Monoclinic V3ZrSe6Te2 from first principles

This crystal was derived from Hf3ZrSe6Te2 (Pm; itself made from HfSe2 by substitution) by replacing Hf by V.

We optimised the atoms and lattice with plane-wave PBE+D3(BJ) in VASP, keeping the symmetry.

Computing times, on virtual CPUs of a shared server
Method | k-points | One run
PBE+D3(BJ) (VASP) | 5×9×3 | 3 min on 12 CPUs
One run is the wall time to compute the 12-atom cell from scratch, at fixed geometry with those k-points, plus any analysis of its bands, orbitals and charges, which differs between methods.

The density of states is a broadened average over interpolated bands, and can be 20% or more from the value at the Fermi level itself. The spins were started parallel, and another order may lie lower.

The crystal is monoclinic, Pm (No. 6), with a = 6.198 Å, b = 3.447 Å, c = 12.011 Å, β = 90.5°. Its sites are Se 1a (0.691, 0, 0.1071), 1a (0.679, 0, 0.6392), 1a (0.307, 0, 0.3673), 1b (0.184, 1/2, 0.1385), 1a (0.338, 0, 0.8682), 1b (0.138, 1/2, 0.6353); Zr 1b (0.480, 1/2, 0.5082); Te 1b (0.827, 1/2, 0.3509), 1b (0.835, 1/2, 0.8709); V 1a (0.054, 0, 0.0079), 1a (0.996, 0, 0.5047), 1b (0.472, 1/2, 0.0018).

Method | Formation energy (eV/atom) | Spin moment per atom (μB) | Volume per atom (Å³) | Density of states within 0.4 eV of E_F (states/eV per atom)
PBE+D3(BJ) | −0.722 | 0.27 | 21.38 | 0.57

It has no band gap in PBE+D3(BJ), and the states at the Fermi level are mainly V d.